Relaxed structures: MgPbSn2Te4

In MgPbSn2Te4, one Sn atom in 8 (site 1 of 2) was replaced by Al, Sb or Bi. All runs used one cell of 32 atoms, in which the atoms and the lattice relaxed.

MgPbSn2Te4 (P2/m), relaxed in r2SCAN+rVV10 (our DFT code):
{"group": "P2/m", "cell": {"a": 7.673, "b": 4.455, "c": 7.731, "beta": 109.34}, "sites": [["Mg", "1f", 0, 0.5, 0.5], ["Pb", "1a", 0, 0, 0], ["Sn", "1e", 0.5, 0.5, 0], ["Sn", "1g", 0.5, 0, 0.5], ["Te", "2m", 0.2394, 0, 0.7338], ["Te", "2n", 0.2472, 0.5, 0.2636]]}

MgPbSn2Te4 (P2/m), relaxed in OFR2 (VASP):
{"group": "P2/m", "cell": {"a": 7.627, "b": 4.429, "c": 7.685, "beta": 109.34}, "sites": [["Mg", "1f", 0, 0.5, 0.5], ["Pb", "1a", 0, 0, 0], ["Sn", "1e", 0.5, 0.5, 0], ["Sn", "1g", 0.5, 0, 0.5], ["Te", "2m", 0.2391, 0, 0.7335], ["Te", "2n", 0.2472, 0.5, 0.2637]]}

MgPbSn2Te4 (P2/m), relaxed in LDA (CP2K):
{"group": "P2/m", "cell": {"a": 7.578, "b": 4.404, "c": 7.623, "beta": 109.4}, "sites": [["Mg", "1f", 0, 0.5, 0.5], ["Pb", "1a", 0, 0, 0], ["Sn", "1e", 0.5, 0.5, 0], ["Sn", "1g", 0.5, 0, 0.5], ["Te", "2m", 0.2416, 0, 0.7373], ["Te", "2n", 0.2477, 0.5, 0.2603]]}

Al substituting for Sn (site 1 of 2) in MgPbSn2Te4 (P2/m), 1 in 8, relaxed in r2SCAN (our DFT code) (doubtful: the k-mesh, or the interpolation on it, may be too coarse):
{"group": "C2/m", "cell": {"a": 15.411, "b": 17.821, "c": 8.932, "beta": 125.26}, "sites": [["Al", "2a", 0, 0, 0], ["Mg", "2c", 0, 0, 0.5], ["Mg", "2d", 0, 0.5, 0.5], ["Mg", "4h", 0, 0.2457, 0.5], ["Pb", "8j", 0.2495, 0.1245, 0.0001], ["Sn", "2b", 0, 0.5, 0], ["Sn", "4g", 0, 0.2486, 0], ["Sn", "8j", 0.2498, 0.1245, 0.4971], ["Te", "4i", 0.2423, 0, 0.7361], ["Te", "4i", 0.2456, 0.5, 0.7411], ["Te", "8j", 0.0027, 0.1225, 0.2621], ["Te", "8j", 0.0031, 0.3746, 0.2669], ["Te", "8j", 0.2419, 0.2493, 0.7361]]}

Al substituting for Sn (site 1 of 2) in MgPbSn2Te4 (P2/m), 1 in 8, relaxed in PBEsol (our DFT code) (doubtful: the k-mesh, or the interpolation on it, may be too coarse):
{"group": "C2/m", "cell": {"a": 15.226, "b": 17.629, "c": 8.817, "beta": 125.27}, "sites": [["Al", "2a", 0, 0, 0], ["Mg", "2c", 0, 0, 0.5], ["Mg", "2d", 0, 0.5, 0.5], ["Mg", "4h", 0, 0.2447, 0.5], ["Pb", "8j", 0.2499, 0.1246, 0.0005], ["Sn", "2b", 0, 0.5, 0], ["Sn", "4g", 0, 0.249, 0], ["Sn", "8j", 0.2497, 0.1245, 0.4971], ["Te", "4i", 0.2427, 0, 0.7366], ["Te", "4i", 0.2487, 0.5, 0.7444], ["Te", "8j", 0.0027, 0.121, 0.2583], ["Te", "8j", 0.0031, 0.3744, 0.2669], ["Te", "8j", 0.242, 0.2491, 0.7361]]}

Al substituting for Sn (site 1 of 2) in MgPbSn2Te4 (P2/m), 1 in 8, relaxed in r2SCAN+rVV10 (our DFT code) (doubtful: the k-mesh, or the interpolation on it, may be too coarse):
{"group": "C2/m", "cell": {"a": 15.322, "b": 17.717, "c": 8.881, "beta": 125.26}, "sites": [["Al", "2a", 0, 0, 0], ["Mg", "2c", 0, 0, 0.5], ["Mg", "2d", 0, 0.5, 0.5], ["Mg", "4h", 0, 0.2456, 0.5], ["Pb", "8j", 0.2496, 0.1246, 0.0003], ["Sn", "2b", 0, 0.5, 0], ["Sn", "4g", 0, 0.2487, 0], ["Sn", "8j", 0.2497, 0.1245, 0.4971], ["Te", "4i", 0.2424, 0, 0.7362], ["Te", "4i", 0.2463, 0.5, 0.7418], ["Te", "8j", 0.0027, 0.1222, 0.2612], ["Te", "8j", 0.0031, 0.3746, 0.2671], ["Te", "8j", 0.2419, 0.2493, 0.7361]]}

Al substituting for Sn (site 1 of 2) in MgPbSn2Te4 (P2/m), 1 in 8, relaxed in OFR2 (VASP) (doubtful: the k-mesh, or the interpolation on it, may be too coarse):
{"group": "C2/m", "cell": {"a": 15.226, "b": 17.608, "c": 8.824, "beta": 125.27}, "sites": [["Al", "2a", 0, 0, 0], ["Mg", "2c", 0, 0, 0.5], ["Mg", "2d", 0, 0.5, 0.5], ["Mg", "4h", 0, 0.2457, 0.5], ["Pb", "8j", 0.2497, 0.1246, 0.0004], ["Sn", "2b", 0, 0.5, 0], ["Sn", "4g", 0, 0.2487, 0], ["Sn", "8j", 0.2495, 0.1245, 0.4971], ["Te", "4i", 0.2423, 0, 0.7362], ["Te", "4i", 0.2459, 0.5, 0.7414], ["Te", "8j", 0.0027, 0.1222, 0.2617], ["Te", "8j", 0.0031, 0.3745, 0.2673], ["Te", "8j", 0.2418, 0.2493, 0.7361]]}

Al substituting for Sn (site 1 of 2) in MgPbSn2Te4 (P2/m), 1 in 8, relaxed in HSE06 (our DFT code):
{"group": "C2/m", "cell": {"a": 15.347, "b": 17.751, "c": 8.895, "beta": 125.09}, "sites": [["Al", "2a", 0, 0, 0], ["Mg", "2c", 0, 0, 0.5], ["Mg", "2d", 0, 0.5, 0.5], ["Mg", "4h", 0, 0.2454, 0.5], ["Pb", "8j", 0.2493, 0.1247, 0.0003], ["Sn", "2b", 0, 0.5, 0], ["Sn", "4g", 0, 0.2493, 0], ["Sn", "8j", 0.2495, 0.1244, 0.4974], ["Te", "4i", 0.2432, 0, 0.7373], ["Te", "4i", 0.2458, 0.5, 0.7408], ["Te", "8j", 0.0029, 0.3738, 0.267], ["Te", "8j", 0.0029, 0.1205, 0.2607], ["Te", "8j", 0.2415, 0.2491, 0.7355]]}

Al substituting for Sn (site 1 of 2) in MgPbSn2Te4 (P2/m), 1 in 8, relaxed in LDA (CP2K) (doubtful: the k-mesh, or the interpolation on it, may be too coarse):
{"group": "C2/m", "cell": {"a": 15.128, "b": 17.528, "c": 8.75, "beta": 125.31}, "sites": [["Al", "2a", 0, 0, 0], ["Mg", "2c", 0, 0, 0.5], ["Mg", "2d", 0, 0.5, 0.5], ["Mg", "4h", 0, 0.2448, 0.5], ["Pb", "8j", 0.25, 0.1246, 0.0006], ["Sn", "2b", 0, 0.5, 0], ["Sn", "4g", 0, 0.2491, 0], ["Sn", "8j", 0.2498, 0.1246, 0.4972], ["Te", "4i", 0.2438, 0, 0.7392], ["Te", "4i", 0.2487, 0, 0.2515], ["Te", "8j", 0.0019, 0.1209, 0.2544], ["Te", "8j", 0.0023, 0.3747, 0.2642], ["Te", "8j", 0.2432, 0.249, 0.7388]]}

Sb substituting for Sn (site 1 of 2) in MgPbSn2Te4 (P2/m), 1 in 8, relaxed in r2SCAN (our DFT code) (doubtful: the k-mesh, or the interpolation on it, may be too coarse):
{"group": "C2/m", "cell": {"a": 15.478, "b": 17.871, "c": 8.967, "beta": 125.18}, "sites": [["Mg", "2c", 0, 0, 0.5], ["Mg", "2d", 0, 0.5, 0.5], ["Mg", "4h", 0, 0.2518, 0.5], ["Pb", "8j", 0.2495, 0.3746, 0.0001], ["Sb", "2a", 0, 0, 0], ["Sn", "2b", 0, 0.5, 0], ["Sn", "4g", 0, 0.2501, 0], ["Sn", "8j", 0.2494, 0.1252, 0.5], ["Te", "4i", 0.2423, 0, 0.737], ["Te", "4i", 0.2497, 0.5, 0.7445], ["Te", "8j", 0.0021, 0.1237, 0.2654], ["Te", "8j", 0.0032, 0.3758, 0.2682], ["Te", "8j", 0.242, 0.2496, 0.7364]]}

Sb substituting for Sn (site 1 of 2) in MgPbSn2Te4 (P2/m), 1 in 8, relaxed in PBEsol (our DFT code) (doubtful: the k-mesh, or the interpolation on it, may be too coarse):
{"group": "C2/m", "cell": {"a": 15.287, "b": 17.687, "c": 8.851, "beta": 125.16}, "sites": [["Mg", "2c", 0, 0, 0.5], ["Mg", "2d", 0, 0.5, 0.5], ["Mg", "4h", 0, 0.251, 0.5], ["Pb", "8j", 0.2493, 0.3746, 0.9998], ["Sb", "2a", 0, 0, 0], ["Sn", "2b", 0, 0.5, 0], ["Sn", "4g", 0, 0.2507, 0], ["Sn", "8j", 0.2495, 0.1252, 0.5], ["Te", "4i", 0.2428, 0, 0.7375], ["Te", "4i", 0.249, 0.5, 0.7438], ["Te", "8j", 0.0021, 0.1231, 0.2632], ["Te", "8j", 0.0034, 0.3755, 0.2671], ["Te", "8j", 0.2421, 0.2496, 0.7365]]}

Sb substituting for Sn (site 1 of 2) in MgPbSn2Te4 (P2/m), 1 in 8, relaxed in r2SCAN+rVV10 (our DFT code) (doubtful: the k-mesh, or the interpolation on it, may be too coarse):
{"group": "C2/m", "cell": {"a": 15.379, "b": 17.778, "c": 8.911, "beta": 125.14}, "sites": [["Mg", "2c", 0, 0, 0.5], ["Mg", "2d", 0, 0.5, 0.5], ["Mg", "4h", 0, 0.2514, 0.5], ["Pb", "8j", 0.2494, 0.3746, 0.0001], ["Sb", "2a", 0, 0, 0], ["Sn", "2b", 0, 0.5, 0], ["Sn", "4g", 0, 0.2504, 0], ["Sn", "8j", 0.2494, 0.1252, 0.5], ["Te", "4i", 0.2425, 0, 0.7371], ["Te", "4i", 0.2488, 0.5, 0.7436], ["Te", "8j", 0.0022, 0.1237, 0.2653], ["Te", "8j", 0.0032, 0.3756, 0.2679], ["Te", "8j", 0.2419, 0.2496, 0.7364]]}

Sb substituting for Sn (site 1 of 2) in MgPbSn2Te4 (P2/m), 1 in 8, relaxed in OFR2 (VASP) (doubtful: the k-mesh, or the interpolation on it, may be too coarse):
{"group": "C2/m", "cell": {"a": 15.291, "b": 17.671, "c": 8.863, "beta": 125.16}, "sites": [["Mg", "2c", 0, 0, 0.5], ["Mg", "2d", 0, 0.5, 0.5], ["Mg", "4h", 0, 0.2513, 0.5], ["Pb", "8j", 0.2493, 0.3746, 0.9998], ["Sb", "2a", 0, 0, 0], ["Sn", "2b", 0, 0.5, 0], ["Sn", "4g", 0, 0.2507, 0], ["Sn", "8j", 0.2493, 0.1252, 0.4997], ["Te", "4i", 0.2424, 0, 0.7371], ["Te", "4i", 0.2482, 0.5, 0.743], ["Te", "8j", 0.0021, 0.1234, 0.2648], ["Te", "8j", 0.0034, 0.3755, 0.268], ["Te", "8j", 0.2417, 0.2496, 0.7362]]}

Sb substituting for Sn (site 1 of 2) in MgPbSn2Te4 (P2/m), 1 in 8, relaxed in HSE06 (our DFT code):
{"group": "C2/m", "cell": {"a": 15.401, "b": 17.864, "c": 8.906, "beta": 125.0}, "sites": [["Mg", "2c", 0, 0, 0.5], ["Mg", "2d", 0, 0.5, 0.5], ["Mg", "4h", 0, 0.2513, 0.5], ["Pb", "8j", 0.2497, 0.3747, 0.0001], ["Sb", "2a", 0, 0, 0], ["Sn", "2b", 0, 0.5, 0], ["Sn", "4g", 0, 0.2518, 0], ["Sn", "8j", 0.2493, 0.125, 0.4997], ["Te", "4i", 0.2433, 0, 0.738], ["Te", "4i", 0.2477, 0.5, 0.7426], ["Te", "8j", 0.0024, 0.1218, 0.2629], ["Te", "8j", 0.0028, 0.375, 0.2668], ["Te", "8j", 0.2416, 0.2495, 0.7358]]}

Sb substituting for Sn (site 1 of 2) in MgPbSn2Te4 (P2/m), 1 in 8, relaxed in LDA (CP2K) (doubtful: the k-mesh, or the interpolation on it, may be too coarse):
{"group": "C2/m", "cell": {"a": 15.189, "b": 17.561, "c": 8.798, "beta": 125.12}, "sites": [["Mg", "2c", 0, 0, 0.5], ["Mg", "2d", 0, 0.5, 0.5], ["Mg", "4h", 0, 0.2526, 0.5], ["Pb", "8j", 0.2495, 0.3747, 0.0002], ["Sb", "2a", 0, 0, 0], ["Sn", "2b", 0, 0.5, 0], ["Sn", "4g", 0, 0.2505, 0], ["Sn", "8j", 0.2498, 0.1253, 0.5005], ["Te", "4i", 0.2445, 0, 0.7407], ["Te", "4i", 0.2482, 0.5, 0.7445], ["Te", "8j", 0.0016, 0.1236, 0.2614], ["Te", "8j", 0.0023, 0.3753, 0.2627], ["Te", "8j", 0.2437, 0.2496, 0.74]]}

Bi substituting for Sn (site 1 of 2) in MgPbSn2Te4 (P2/m), 1 in 8, relaxed in r2SCAN (our DFT code) (doubtful: the k-mesh, or the interpolation on it, may be too coarse):
{"group": "C2/m", "cell": {"a": 15.488, "b": 17.882, "c": 8.982, "beta": 125.13}, "sites": [["Bi", "2a", 0, 0, 0], ["Mg", "2c", 0, 0, 0.5], ["Mg", "2d", 0, 0.5, 0.5], ["Mg", "4h", 0, 0.2523, 0.5], ["Pb", "8j", 0.2496, 0.3746, 0.0007], ["Sn", "2b", 0, 0.5, 0], ["Sn", "4g", 0, 0.2515, 0], ["Sn", "8j", 0.2499, 0.1254, 0.5011], ["Te", "4i", 0.2428, 0, 0.7375], ["Te", "4i", 0.2446, 0.5, 0.7394], ["Te", "8j", 0.0023, 0.1243, 0.2675], ["Te", "8j", 0.003, 0.3752, 0.2667], ["Te", "8j", 0.2419, 0.2498, 0.7365]]}

Bi substituting for Sn (site 1 of 2) in MgPbSn2Te4 (P2/m), 1 in 8, relaxed in PBEsol (our DFT code) (doubtful: the k-mesh, or the interpolation on it, may be too coarse):
{"group": "C2/m", "cell": {"a": 15.301, "b": 17.678, "c": 8.876, "beta": 125.13}, "sites": [["Bi", "2a", 0, 0, 0], ["Mg", "2c", 0, 0, 0.5], ["Mg", "2d", 0, 0.5, 0.5], ["Mg", "4h", 0, 0.2525, 0.5], ["Pb", "8j", 0.2493, 0.3746, 0.0004], ["Sn", "2b", 0, 0.5, 0], ["Sn", "4g", 0, 0.2511, 0], ["Sn", "8j", 0.25, 0.3746, 0.4989], ["Te", "4i", 0.2429, 0, 0.7376], ["Te", "4i", 0.2448, 0.5, 0.7395], ["Te", "8j", 0.0023, 0.1245, 0.2662], ["Te", "8j", 0.0031, 0.3753, 0.2658], ["Te", "8j", 0.2423, 0.2498, 0.7369]]}

Bi substituting for Sn (site 1 of 2) in MgPbSn2Te4 (P2/m), 1 in 8, relaxed in r2SCAN+rVV10 (our DFT code) (doubtful: the k-mesh, or the interpolation on it, may be too coarse):
{"group": "C2/m", "cell": {"a": 15.389, "b": 17.774, "c": 8.931, "beta": 125.08}, "sites": [["Bi", "2a", 0, 0, 0], ["Mg", "2c", 0, 0, 0.5], ["Mg", "2d", 0, 0.5, 0.5], ["Mg", "4h", 0, 0.2524, 0.5], ["Pb", "8j", 0.2495, 0.3746, 0.0006], ["Sn", "2b", 0, 0.5, 0], ["Sn", "4g", 0, 0.2512, 0], ["Sn", "8j", 0.25, 0.3746, 0.4987], ["Te", "4i", 0.2427, 0, 0.7375], ["Te", "4i", 0.2442, 0.5, 0.739], ["Te", "8j", 0.0024, 0.1245, 0.2675], ["Te", "8j", 0.003, 0.3752, 0.2665], ["Te", "8j", 0.242, 0.2498, 0.7366]]}

Bi substituting for Sn (site 1 of 2) in MgPbSn2Te4 (P2/m), 1 in 8, relaxed in OFR2 (VASP) (doubtful: the k-mesh, or the interpolation on it, may be too coarse):
{"group": "C2/m", "cell": {"a": 15.298, "b": 17.674, "c": 8.88, "beta": 125.07}, "sites": [["Bi", "2a", 0, 0, 0], ["Mg", "2c", 0, 0, 0.5], ["Mg", "2d", 0, 0.5, 0.5], ["Mg", "4h", 0, 0.252, 0.5], ["Pb", "8j", 0.2494, 0.3746, 0.0005], ["Sn", "2b", 0, 0.5, 0], ["Sn", "4g", 0, 0.2515, 0], ["Sn", "8j", 0.2499, 0.3746, 0.4989], ["Te", "4i", 0.2426, 0, 0.7373], ["Te", "4i", 0.244, 0.5, 0.7388], ["Te", "8j", 0.0024, 0.1243, 0.2673], ["Te", "8j", 0.003, 0.3752, 0.2667], ["Te", "8j", 0.2418, 0.2498, 0.7365]]}

Bi substituting for Sn (site 1 of 2) in MgPbSn2Te4 (P2/m), 1 in 8, relaxed in HSE06 (our DFT code):
{"group": "C2/m", "cell": {"a": 15.406, "b": 17.921, "c": 8.909, "beta": 124.98}, "sites": [["Bi", "2a", 0, 0, 0], ["Mg", "2c", 0, 0, 0.5], ["Mg", "2d", 0, 0.5, 0.5], ["Mg", "4h", 0, 0.2521, 0.5], ["Pb", "8j", 0.2498, 0.3747, 0.0007], ["Sn", "2b", 0, 0.5, 0], ["Sn", "4g", 0, 0.2528, 0], ["Sn", "8j", 0.2497, 0.1252, 0.5008], ["Te", "4i", 0.2433, 0.5, 0.7381], ["Te", "4i", 0.2433, 0, 0.738], ["Te", "8j", 0.0025, 0.1229, 0.2656], ["Te", "8j", 0.0026, 0.3746, 0.2654], ["Te", "8j", 0.2414, 0.2496, 0.7357]]}

Bi substituting for Sn (site 1 of 2) in MgPbSn2Te4 (P2/m), 1 in 8, relaxed in LDA (CP2K) (doubtful: the k-mesh, or the interpolation on it, may be too coarse):
{"group": "C2/m", "cell": {"a": 15.202, "b": 17.582, "c": 8.809, "beta": 125.09}, "sites": [["Bi", "2a", 0, 0, 0], ["Mg", "2c", 0, 0, 0.5], ["Mg", "2d", 0, 0.5, 0.5], ["Mg", "4h", 0, 0.2529, 0.5], ["Pb", "8j", 0.2495, 0.3746, 0.0006], ["Sn", "2b", 0, 0.5, 0], ["Sn", "4g", 0, 0.2509, 0], ["Sn", "8j", 0.2498, 0.3746, 0.4987], ["Te", "4i", 0.2445, 0, 0.7407], ["Te", "4i", 0.2448, 0.5, 0.7411], ["Te", "8j", 0.0017, 0.1248, 0.264], ["Te", "8j", 0.0022, 0.3752, 0.2621], ["Te", "8j", 0.2439, 0.2498, 0.7402]]}
